Relaxed structures: MnS

Biaxial strain was applied to MnS in the (001) plane. Positive strain is tensile. The atoms and the rest of the lattice relaxed, so that the only stress is the imposed one.

MnS (I-4m2), spin-polarized, relaxed in PBE (Quantum ESPRESSO):
{"group": "I-4m2", "cell": {"a": 3.917, "c": 5.384}, "sites": [["Mn", "2a", 0, 0, 0], ["S", "2c", 0, 0.5, 0.25]]}

MnS (I-4m2), -2% biaxial strain in the (001) plane, spin-polarized, relaxed in PBE (Quantum ESPRESSO):
{"group": "I-4m2", "cell": {"a": 3.839, "c": 5.531}, "sites": [["Mn", "2a", 0, 0, 0], ["S", "2c", 0, 0.5, 0.25]]}

MnS (I-4m2), -1% biaxial strain in the (001) plane, spin-polarized, relaxed in PBE (Quantum ESPRESSO):
{"group": "I-4m2", "cell": {"a": 3.878, "c": 5.457}, "sites": [["Mn", "2a", 0, 0, 0], ["S", "2c", 0, 0.5, 0.25]]}

MnS (I-4m2), +1% biaxial strain in the (001) plane, spin-polarized, relaxed in PBE (Quantum ESPRESSO):
{"group": "I-4m2", "cell": {"a": 3.957, "c": 5.315}, "sites": [["Mn", "2a", 0, 0, 0], ["S", "2c", 0, 0.5, 0.25]]}

MnS (I-4m2), +2% biaxial strain in the (001) plane, spin-polarized, relaxed in PBE (Quantum ESPRESSO):
{"group": "I-4m2", "cell": {"a": 3.996, "c": 5.243}, "sites": [["Mn", "2a", 0, 0, 0], ["S", "2c", 0, 0.5, 0.25]]}

MnS (I-4m2), +2% biaxial strain in the (001) plane, other dimensions held, spin-polarized, relaxed in PBE (Quantum ESPRESSO):
{"group": "I-4m2", "cell": {"a": 3.996, "c": 5.384}, "sites": [["Mn", "2a", 0, 0, 0], ["S", "2c", 0, 0.5, 0.25]]}
